Relaxed structures: TiO2

In TiO2, every Ti atom was replaced by Zr, Nb, Sn or Hf. Each began in the structure of TiO2, and the atoms and the lattice relaxed within its symmetry.

ZrO2 (I4/m), relaxed in PBEsol (VASP):
{"group": "I4/m", "cell": {"a": 9.251, "c": 3.984}, "sites": [["O", "8h", 0.0098, 0.6472, 0.5], ["O", "8h", 0.1383, 0.1881, 0], ["Zr", "8h", 0.0482, 0.7055, 0]]}

NbO2 (I4/mmm), unstable to distortion according to a learned potential, relaxed in PBEsol (VASP):
{"group": "I4/mmm", "cell": {"a": 8.927, "c": 4.007}, "sites": [["Nb", "8i", 0, 0.2986, 0], ["O", "8h", 0.154, 0.154, 0], ["O", "8j", 0, 0.3468, 0.5]]}

SnO2 (I4/m), unstable to distortion according to a learned potential, relaxed in PBEsol (VASP):
{"group": "I4/m", "cell": {"a": 9.132, "c": 3.952}, "sites": [["O", "8h", 0.0015, 0.6481, 0.5], ["O", "8h", 0.144, 0.1998, 0], ["Sn", "8h", 0.051, 0.7073, 0]]}

HfO2 (I4/m), relaxed in PBEsol (VASP):
{"group": "I4/m", "cell": {"a": 9.17, "c": 3.961}, "sites": [["Hf", "8h", 0.0412, 0.7055, 0], ["O", "8h", 0.0088, 0.6468, 0.5], ["O", "8h", 0.1411, 0.1839, 0]]}

HfO2 (I4/m), held on the lattice of TiO2, relaxed in PBEsol (VASP):
{"group": "I4/m", "cell": {"a": 8.669, "c": 3.767}, "sites": [["Hf", "8h", 0.0814, 0.6992, 0], ["O", "8h", 0.0216, 0.6522, 0.5], ["O", "8h", 0.1234, 0.2047, 0]]}
